Relaxed structures: In4SnC2Se

In In4SnC2Se, every Se atom was replaced by S or Te. Each began in the structure of In4SnC2Se, and the atoms and the lattice relaxed within its symmetry.

In4SnC2Se (P-6m2), relaxed in PBEsol (GPAW):
{"group": "P-6m2", "cell": {"a": 3.548, "c": 13.644}, "sites": [["C", "2h", "1/3", "2/3", 0.2672], ["In", "2g", 0, 0, 0.1794], ["In", "2i", "2/3", "1/3", 0.3573], ["Se", "1b", 0, 0, 0.5], ["Sn", "1e", "2/3", "1/3", 0]]}

In4SnC2Se (P-6m2), relaxed in TM (VASP):
{"group": "P-6m2", "cell": {"a": 3.552, "c": 13.644}, "sites": [["C", "2h", "1/3", "2/3", 0.2673], ["In", "2g", 0, 0, 0.1787], ["In", "2i", "2/3", "1/3", 0.357], ["Se", "1b", 0, 0, 0.5], ["Sn", "1e", "2/3", "1/3", 0]]}

In4SnC2Se (P-6m2), relaxed in WC (SIESTA):
{"group": "P-6m2", "cell": {"a": 3.592, "c": 13.752}, "sites": [["C", "2h", "1/3", "2/3", 0.2676], ["In", "2g", 0, 0, 0.1791], ["In", "2i", "2/3", "1/3", 0.3577], ["Se", "1b", 0, 0, 0.5], ["Sn", "1e", "2/3", "1/3", 0]]}

In4SnC2S (P-6m2), relaxed in PBEsol (GPAW):
{"group": "P-6m2", "cell": {"a": 3.519, "c": 13.435}, "sites": [["C", "2h", "1/3", "2/3", 0.2725], ["In", "2g", 0, 0, 0.183], ["In", "2i", "2/3", "1/3", 0.3639], ["S", "1b", 0, 0, 0.5], ["Sn", "1e", "2/3", "1/3", 0]]}

In4SnC2S (P-6m2), relaxed in TM (VASP):
{"group": "P-6m2", "cell": {"a": 3.52, "c": 13.444}, "sites": [["C", "2h", "1/3", "2/3", 0.2723], ["In", "2g", 0, 0, 0.1818], ["In", "2i", "2/3", "1/3", 0.3631], ["S", "1b", 0, 0, 0.5], ["Sn", "1e", "2/3", "1/3", 0]]}

In4SnC2S (P-6m2), relaxed in WC (SIESTA):
{"group": "P-6m2", "cell": {"a": 3.56, "c": 13.544}, "sites": [["C", "2h", "1/3", "2/3", 0.2725], ["In", "2g", 0, 0, 0.1825], ["In", "2i", "2/3", "1/3", 0.3642], ["S", "1b", 0, 0, 0.5], ["Sn", "1e", "2/3", "1/3", 0]]}

In4SnC2Te (P-6m2), unstable to distortion according to a learned potential, relaxed in PBEsol (GPAW):
{"group": "P-6m2", "cell": {"a": 3.551, "c": 14.334}, "sites": [["C", "2h", "1/3", "2/3", 0.2548], ["In", "2g", 0, 0, 0.1689], ["In", "2i", "2/3", "1/3", 0.3375], ["Sn", "1e", "2/3", "1/3", 0], ["Te", "1b", 0, 0, 0.5]]}

In4SnC2Te (P-6m2), unstable to distortion according to a learned potential, relaxed in TM (VASP):
{"group": "P-6m2", "cell": {"a": 3.556, "c": 14.282}, "sites": [["C", "2h", "1/3", "2/3", 0.2547], ["In", "2g", 0, 0, 0.1679], ["In", "2i", "2/3", "1/3", 0.3375], ["Sn", "1e", "2/3", "1/3", 0], ["Te", "1b", 0, 0, 0.5]]}

In4SnC2Te (P-6m2), unstable to distortion according to a learned potential, relaxed in WC (SIESTA):
{"group": "P-6m2", "cell": {"a": 3.598, "c": 14.451}, "sites": [["C", "2h", "1/3", "2/3", 0.2547], ["In", "2g", 0, 0, 0.1678], ["In", "2i", "2/3", "1/3", 0.3368], ["Sn", "1e", "2/3", "1/3", 0], ["Te", "1b", 0, 0, 0.5]]}
